Relaxed structures: Fe3PtNi4

A uniaxial stress strained Fe3PtNi4 along [001]. Positive strain is tensile. The atoms and the rest of the lattice relaxed, so that the only stress is the imposed one.

Fe3PtNi4 (P4/mmm), -0.5% uniaxial strain along [001], spin-polarized, relaxed in PBEsol (VASP):
{"group": "P4/mmm", "cell": {"a": 5.07, "c": 3.549}, "sites": [["Fe", "1b", 0, 0, 0.5], ["Fe", "2e", 0, 0.5, 0.5], ["Ni", "4j", 0.2452, 0.2452, 0], ["Pt", "1d", 0.5, 0.5, 0.5]]}

Fe3PtNi4 (P4/mmm), +0.5% uniaxial strain along [001], spin-polarized, relaxed in PBEsol (VASP):
{"group": "P4/mmm", "cell": {"a": 5.05, "c": 3.585}, "sites": [["Fe", "1b", 0, 0, 0.5], ["Fe", "2e", 0, 0.5, 0.5], ["Ni", "4j", 0.2456, 0.2456, 0], ["Pt", "1d", 0.5, 0.5, 0.5]]}

Fe3PtNi4 (P4/mmm), +1% uniaxial strain along [001], spin-polarized, relaxed in PBEsol (VASP):
{"group": "P4/mmm", "cell": {"a": 5.04, "c": 3.603}, "sites": [["Fe", "1b", 0, 0, 0.5], ["Fe", "2e", 0, 0.5, 0.5], ["Ni", "4j", 0.2457, 0.2457, 0], ["Pt", "1d", 0.5, 0.5, 0.5]]}

Fe3PtNi4 (P4/mmm), +1% uniaxial strain along [001], other dimensions held, spin-polarized, relaxed in PBEsol (VASP):
{"group": "P4/mmm", "cell": {"a": 5.06, "c": 3.603}, "sites": [["Fe", "1b", 0, 0, 0.5], ["Fe", "2e", 0, 0.5, 0.5], ["Ni", "4j", 0.2457, 0.2457, 0], ["Pt", "1d", 0.5, 0.5, 0.5]]}
